Relaxed structures: RuCoNiAl

Films of RuCoNiAl with (110) faces were cut to different thicknesses. Each has the bulk's composition, and bare surfaces. The in-plane lattice was held at the bulk's, and all atoms relaxed.

The (110) surface of RuCoNiAl (F-43m), 4.1 Å film, spin-polarized, relaxed in PBEsol (Quantum ESPRESSO):
8
Lattice="5.7458 0 0 0 4.0629 0 0 0 15.031" pbc="T T F"
Al 2.902 2.031 6.245
Ni 5.719 2.031 6.428
Ru 1.409 0 6.666
Co 4.335 0 6.718
Co 1.462 2.031 8.313
Ru 4.282 2.031 8.365
Ni 2.846 0 8.603
Al 0.029 0 8.786

The (110) surface of RuCoNiAl (F-43m), 6.1 Å film, spin-polarized, relaxed in PBEsol (Quantum ESPRESSO):
12
Lattice="5.7458 0 0 0 4.0629 0 0 0 17.062" pbc="T T F"
Al 2.889 2.031 6.36
Ru 1.397 0 6.535
Ni 5.735 2.031 6.544
Co 4.33 0 6.654
Al 0.058 0 8.531
Ni 2.812 0 8.531
Co 1.499 2.031 8.531
Ru 4.277 2.031 8.531
Co 4.33 0 10.408
Ru 1.397 0 10.527
Ni 5.735 2.031 10.518
Al 2.889 2.031 10.702
